Relaxed structures: AlTaO4

Biaxial strain was applied to AlTaO4 in the (001) plane. Positive strain is tensile. The atoms and the rest of the lattice relaxed, so that the only stress is the imposed one.

AlTaO4 (C2/m), -1.2% biaxial strain in the (001) plane, relaxed in PBEsol (VASP):
{"group": "C2/m", "cell": {"a": 12.02, "b": 3.74, "c": 6.499, "beta": 107.59}, "sites": [["Al", "4i", 0.2001, 0, 0.8199], ["O", "4i", 0.0582, 0, 0.8679], ["O", "4i", 0.1398, 0, 0.526], ["O", "4i", 0.1424, 0.5, 0.2025], ["O", "4i", 0.2363, 0.5, 0.8567], ["Ta", "4i", 0.106, 0, 0.2345]]}

AlTaO4 (C2/m), -2.4% biaxial strain in the (001) plane, relaxed in PBEsol (VASP):
{"group": "C2/m", "cell": {"a": 11.874, "b": 3.695, "c": 6.545, "beta": 107.46}, "sites": [["Al", "4i", 0.1994, 0, 0.8192], ["O", "4i", 0.0587, 0, 0.8704], ["O", "4i", 0.1384, 0, 0.5266], ["O", "4i", 0.1428, 0.5, 0.2022], ["O", "4i", 0.2351, 0.5, 0.8554], ["Ta", "4i", 0.106, 0, 0.2376]]}

AlTaO4 (C2/m), -3.6% biaxial strain in the (001) plane, relaxed in PBEsol (VASP):
{"group": "C2/m", "cell": {"a": 11.728, "b": 3.649, "c": 6.6, "beta": 107.36}, "sites": [["Al", "4i", 0.1987, 0, 0.8182], ["O", "4i", 0.0591, 0, 0.8727], ["O", "4i", 0.1374, 0, 0.5273], ["O", "4i", 0.1428, 0.5, 0.2007], ["O", "4i", 0.2339, 0.5, 0.8539], ["Ta", "4i", 0.1062, 0, 0.2411]]}

AlTaO4 (C2/m), -3.6% biaxial strain in the (001) plane, other dimensions held, relaxed in PBEsol (VASP):
{"group": "C2/m", "cell": {"a": 11.728, "b": 3.649, "c": 6.437, "beta": 107.14}, "sites": [["Al", "4i", 0.2004, 0, 0.8213], ["O", "4i", 0.06, 0, 0.8728], ["O", "4i", 0.1371, 0, 0.53], ["O", "4i", 0.1422, 0.5, 0.2009], ["O", "4i", 0.2339, 0.5, 0.8541], ["Ta", "4i", 0.1051, 0, 0.2383]]}
